K5RbTe2F2 (I4/mmm)

K5RbTe2F2 was derived from Rb3TeF (Pm-3m) by replacing 83.3% of the Rb by K in an ordered pattern.

We optimised the atoms and lattice with plane-wave r2SCAN in our DFT code, keeping the symmetry. We then ran the hybrid HSE06 (our DFT code) and TASK (VASP) on the result. For comparison we relaxed it with PBEsol (our DFT code).

Computing times, on virtual CPUs of a shared AMD EPYC server
Method | k-points | One run
r2SCAN (our DFT code) | 5×5×5 | 49 s on 1 CPU
PBEsol (our DFT code) | 5×5×5 | 29 s on 1 CPU
TASK (VASP) | 5×5×5 | not given
HSE06 (our DFT code) | 3×3×3 | 33 s on 2 CPUs
HSE06+BSE (VASP) | 5×5×5 | not given
One run is the wall time to compute the 10-atom cell from scratch, at fixed geometry with those k-points, plus any analysis of its bands, orbitals and charges, which differs between methods. The time of a method with +BSE in its name includes its semilocal bands and screening, but not the run whose gap it borrows.

Spin-orbit coupling is left out of the properties listed below, though the crystal holds Te. TASK is a meta-GGA for band gaps, whose exchange depends strongly on the kinetic energy density, with LDA correlation.

The crystal is tetragonal (I4/mmm). Its primitive cell in extended XYZ format, in Å:
10
Lattice="-5.2903 0 5.2903 0 -5.334 5.2903 0 5.334 5.2903" pbc="T T T"
F -2.645 2.74 7.935
F -2.645 -2.74 7.935
K 0 -2.667 2.645
K 0 2.667 2.645
K -2.645 0 2.645
K -2.645 2.667 5.29
K -2.645 -2.667 5.29
Rb -2.645 0 7.935
Te 0 0 0
Te 0 0 5.29

Rb has 2 F at 2.74 and 4 Te at 3.74 Å; K has 2 F at 2.59 to 2.65 and 4 Te at 3.74 to 3.76 Å.

Property | r2SCAN | HSE06 | PBEsol | TASK
Band gap (eV) | 3.00 | 3.26 | 2.36 | 5.14
Formation energy (eV/atom) | −1.936 | n/a | −1.709 | n/a
Volume per atom (Å³) | 29.86 | n/a | 29.15 | n/a
Mean static permittivity | 8.4 | n/a | 9.6 | n/a
Bulk modulus (GPa) | n/a | n/a | 22 | n/a
Harmonic-mean electron mass (m_e) | 0.291 | n/a | 0.262 | 0.463
Harmonic-mean hole mass (m_e) | 0.74 | n/a | 0.63 | 1.01

In r2SCAN the gap is direct in this ordered cell; the valence edge is mainly Te p; the conduction edge is mainly K s and Te s. Excitons were added by the Bethe-Salpeter equation (HSE06+BSE, in VASP), on r2SCAN bands moved rigidly to the gap of HSE06. The equation's k-mesh and limited bands can put its refractive index 5% off, or 10% near the absorption edge. HSE06's gap is often 1 to 3 eV too narrow in a wide-gap crystal, and about 1 eV in a thin film, which puts the excitons too low by as much, and an index up to 15% too high. In HSE06+BSE, the mean refractive index at 589 nm is 2.28.

At 0 K, r2SCAN finds no imaginary vibration at the zone centre. Its r2SCAN energy of mixing from Rb3TeF and K3TeF in the Pm-3m structure is +5 meV/atom.